Relaxed structures: Fe5Si

Biaxial strain was applied to Fe5Si in the (0001) plane. Positive strain is tensile. The atoms and the rest of the lattice relaxed, so that the only stress is the imposed one.

Fe5Si (P-3m1), spin-polarized, relaxed in WC (Quantum ESPRESSO):
{"group": "P-3m1", "cell": {"a": 3.927, "c": 4.81}, "sites": [["Fe", "1a", 0, 0, 0], ["Fe", "2d", "1/3", "2/3", 0.1682], ["Fe", "2d", "1/3", "2/3", 0.668], ["Si", "1b", 0, 0, 0.5]]}

Fe5Si (P-3m1), spin-polarized, relaxed in r2SCAN+rVV10 (VASP) (doubtful):
{"group": "P-3m1", "cell": {"a": 3.993, "c": 4.935}, "sites": [["Fe", "1a", 0, 0, 0], ["Fe", "2d", "1/3", "2/3", 0.1761], ["Fe", "2d", "1/3", "2/3", 0.6754], ["Si", "1b", 0, 0, 0.5]]}

Fe5Si (P-3m1), -1% biaxial strain in the (0001) plane, spin-polarized, relaxed in PBEsol (VASP):
{"group": "P-3m1", "cell": {"a": 3.886, "c": 4.842}, "sites": [["Fe", "1a", 0, 0, 0], ["Fe", "2d", "1/3", "2/3", 0.1681], ["Fe", "2d", "1/3", "2/3", 0.6677], ["Si", "1b", 0, 0, 0.5]]}

Fe5Si (P-3m1), -1% biaxial strain in the (0001) plane, spin-polarized, relaxed in WC (Quantum ESPRESSO):
{"group": "P-3m1", "cell": {"a": 3.888, "c": 4.842}, "sites": [["Fe", "1a", 0, 0, 0], ["Fe", "2d", "1/3", "2/3", 0.1684], ["Fe", "2d", "1/3", "2/3", 0.6678], ["Si", "1b", 0, 0, 0.5]]}

Fe5Si (P-3m1), -1% biaxial strain in the (0001) plane, spin-polarized, relaxed in r2SCAN+rVV10 (VASP) (doubtful):
{"group": "P-3m1", "cell": {"a": 3.953, "c": 4.958}, "sites": [["Fe", "1a", 0, 0, 0], ["Fe", "2d", "1/3", "2/3", 0.1757], ["Fe", "2d", "1/3", "2/3", 0.6748], ["Si", "1b", 0, 0, 0.5]]}

Fe5Si (P-3m1), -0.5% biaxial strain in the (0001) plane, spin-polarized, relaxed in PBEsol (VASP):
{"group": "P-3m1", "cell": {"a": 3.906, "c": 4.826}, "sites": [["Fe", "1a", 0, 0, 0], ["Fe", "2d", "1/3", "2/3", 0.1681], ["Fe", "2d", "1/3", "2/3", 0.6678], ["Si", "1b", 0, 0, 0.5]]}

Fe5Si (P-3m1), -0.5% biaxial strain in the (0001) plane, spin-polarized, relaxed in WC (Quantum ESPRESSO):
{"group": "P-3m1", "cell": {"a": 3.907, "c": 4.826}, "sites": [["Fe", "1a", 0, 0, 0], ["Fe", "2d", "1/3", "2/3", 0.1683], ["Fe", "2d", "1/3", "2/3", 0.6679], ["Si", "1b", 0, 0, 0.5]]}

Fe5Si (P-3m1), -0.5% biaxial strain in the (0001) plane, spin-polarized, relaxed in r2SCAN+rVV10 (VASP) (doubtful):
{"group": "P-3m1", "cell": {"a": 3.973, "c": 4.946}, "sites": [["Fe", "1a", 0, 0, 0], ["Fe", "2d", "1/3", "2/3", 0.1759], ["Fe", "2d", "1/3", "2/3", 0.6751], ["Si", "1b", 0, 0, 0.5]]}

Fe5Si (P-3m1), +0.5% biaxial strain in the (0001) plane, spin-polarized, relaxed in PBEsol (VASP):
{"group": "P-3m1", "cell": {"a": 3.945, "c": 4.796}, "sites": [["Fe", "1a", 0, 0, 0], ["Fe", "2d", "1/3", "2/3", 0.1679], ["Fe", "2d", "1/3", "2/3", 0.668], ["Si", "1b", 0, 0, 0.5]]}

Fe5Si (P-3m1), +0.5% biaxial strain in the (0001) plane, spin-polarized, relaxed in WC (Quantum ESPRESSO):
{"group": "P-3m1", "cell": {"a": 3.947, "c": 4.796}, "sites": [["Fe", "1a", 0, 0, 0], ["Fe", "2d", "1/3", "2/3", 0.1681], ["Fe", "2d", "1/3", "2/3", 0.6681], ["Si", "1b", 0, 0, 0.5]]}

Fe5Si (P-3m1), +0.5% biaxial strain in the (0001) plane, spin-polarized, relaxed in r2SCAN+rVV10 (VASP) (doubtful):
{"group": "P-3m1", "cell": {"a": 4.013, "c": 4.924}, "sites": [["Fe", "1a", 0, 0, 0], ["Fe", "2d", "1/3", "2/3", 0.1763], ["Fe", "2d", "1/3", "2/3", 0.6757], ["Si", "1b", 0, 0, 0.5]]}

Fe5Si (P-3m1), +1% biaxial strain in the (0001) plane, spin-polarized, relaxed in PBEsol (VASP):
{"group": "P-3m1", "cell": {"a": 3.965, "c": 4.782}, "sites": [["Fe", "1a", 0, 0, 0], ["Fe", "2d", "1/3", "2/3", 0.1677], ["Fe", "2d", "1/3", "2/3", 0.6681], ["Si", "1b", 0, 0, 0.5]]}

Fe5Si (P-3m1), +1% biaxial strain in the (0001) plane, spin-polarized, relaxed in WC (Quantum ESPRESSO):
{"group": "P-3m1", "cell": {"a": 3.966, "c": 4.783}, "sites": [["Fe", "1a", 0, 0, 0], ["Fe", "2d", "1/3", "2/3", 0.1679], ["Fe", "2d", "1/3", "2/3", 0.6681], ["Si", "1b", 0, 0, 0.5]]}

Fe5Si (P-3m1), +1% biaxial strain in the (0001) plane, spin-polarized, relaxed in r2SCAN+rVV10 (VASP) (doubtful):
{"group": "P-3m1", "cell": {"a": 4.033, "c": 4.914}, "sites": [["Fe", "1a", 0, 0, 0], ["Fe", "2d", "1/3", "2/3", 0.1764], ["Fe", "2d", "1/3", "2/3", 0.676], ["Si", "1b", 0, 0, 0.5]]}

Fe5Si (P-3m1), +1% biaxial strain in the (0001) plane, other dimensions held, spin-polarized, relaxed in PBEsol (VASP):
{"group": "P-3m1", "cell": {"a": 3.965, "c": 4.81}, "sites": [["Fe", "1a", 0, 0, 0], ["Fe", "2d", "1/3", "2/3", 0.1679], ["Fe", "2d", "1/3", "2/3", 0.6681], ["Si", "1b", 0, 0, 0.5]]}

Fe5Si (P-3m1), +1% biaxial strain in the (0001) plane, other dimensions held, spin-polarized, relaxed in WC (Quantum ESPRESSO):
{"group": "P-3m1", "cell": {"a": 3.966, "c": 4.81}, "sites": [["Fe", "1a", 0, 0, 0], ["Fe", "2d", "1/3", "2/3", 0.1681], ["Fe", "2d", "1/3", "2/3", 0.6682], ["Si", "1b", 0, 0, 0.5]]}

Fe5Si (P-3m1), +1% biaxial strain in the (0001) plane, other dimensions held, spin-polarized, relaxed in r2SCAN+rVV10 (VASP) (doubtful):
{"group": "P-3m1", "cell": {"a": 4.033, "c": 4.935}, "sites": [["Fe", "1a", 0, 0, 0], ["Fe", "2d", "1/3", "2/3", 0.1765], ["Fe", "2d", "1/3", "2/3", 0.6761], ["Si", "1b", 0, 0, 0.5]]}
